Relaxed structures: In2GaP2As

Films of In2GaP2As were cut with (10-10) or (11-20) faces. Each has the bulk's composition, and bare surfaces. Indices refer to the conventional cell of the ordered crystal (P-3m1). The in-plane lattice was held at the bulk's, and all atoms relaxed.

The (10-10) surface of In2GaP2As (P-3m1), 9.9 Å film, relaxed in r2SCAN:
18
Lattice="3.8265 0 0 0 9.5139 0 0 0 21.7841" pbc="T T F"
In 0 3.767 5.498
P 0 1.018 6.922
As 1.913 5.226 7.154
Ga 1.913 9.421 7.701
In 0 6.484 8.728
P 0 1.772 9.003
In 1.913 3.528 9.212
P 1.913 8.197 9.641
Ga 0 0 10.892
As 0 4.757 10.892
P 1.913 1.316 12.143
In 1.913 5.986 12.572
P 0 7.742 12.781
In 0 3.03 13.056
Ga 1.913 0.093 14.083
As 1.913 4.288 14.63
P 0 8.496 14.862
In 0 5.747 16.286

The (10-10) surface of In2GaP2As (P-3m1), 9.9 Å film, relaxed in PBEsol:
18
Lattice="3.8036 0 0 0 9.4512 0 0 0 21.7841" pbc="T T F"
In 0 3.672 5.607
P 0 0.982 6.915
As 1.902 5.215 7.151
Ga 1.902 9.328 7.745
In 0 6.46 8.751
P 0 1.745 8.993
In 1.902 3.511 9.212
P 1.902 8.136 9.714
Ga 0 0 10.892
As 0 4.726 10.892
P 1.902 1.315 12.07
In 1.902 5.94 12.572
P 0 7.706 12.791
In 0 2.991 13.033
Ga 1.902 0.124 14.039
As 1.902 4.236 14.633
P 0 8.469 14.869
In 0 5.779 16.177

The (11-20) surface of In2GaP2As (P-3m1), 9.5 Å film, relaxed in r2SCAN:
30
Lattice="9.5139 0 0 0 6.6276 0 0 0 20.6073" pbc="T T F"
As 4.757 3.314 6.105
P 1.372 1.401 6.223
P 8.142 5.227 6.223
In 6.503 1.076 6.501
In 3.011 5.552 6.501
Ga 0 3.314 6.923
Ga 0 0 7.534
In 3.146 2.215 7.944
In 6.368 4.413 7.944
As 4.757 0 8.314
P 8.278 1.806 8.472
P 1.236 4.822 8.472
In 6.485 0.994 10.304
P 2.089 1.8 10.304
Ga 0 3.314 10.304
As 4.757 3.314 10.304
P 7.425 4.828 10.304
In 3.029 5.633 10.304
P 8.278 1.806 12.135
P 1.236 4.822 12.135
As 4.757 0 12.293
In 3.146 2.215 12.663
In 6.368 4.413 12.663
Ga 0 0 13.073
Ga 0 3.314 13.685
In 6.503 1.076 14.106
In 3.011 5.552 14.106
P 1.372 1.401 14.384
P 8.142 5.227 14.384
As 4.757 3.314 14.502

The (11-20) surface of In2GaP2As (P-3m1), 9.5 Å film, relaxed in PBEsol:
30
Lattice="9.4512 0 0 0 6.588 0 0 0 20.6073" pbc="T T F"
As 4.726 3.294 6.116
P 1.373 1.365 6.249
P 8.078 5.223 6.249
In 6.481 1.055 6.518
In 2.97 5.533 6.518
Ga 0 3.294 6.914
Ga 0 0 7.601
In 3.122 2.231 7.963
In 6.329 4.357 7.963
As 4.726 0 8.338
P 8.225 1.825 8.514
P 1.226 4.763 8.514
In 6.442 0.965 10.304
P 2.078 1.775 10.304
Ga 0 3.294 10.304
As 4.726 3.294 10.304
P 7.373 4.813 10.304
In 3.009 5.623 10.304
P 8.225 1.825 12.093
P 1.226 4.763 12.093
As 4.726 0 12.27
In 3.122 2.231 12.645
In 6.329 4.357 12.645
Ga 0 0 13.006
Ga 0 3.294 13.694
In 6.481 1.055 14.089
In 2.97 5.533 14.089
P 1.373 1.365 14.358
P 8.078 5.223 14.358
As 4.726 3.294 14.491
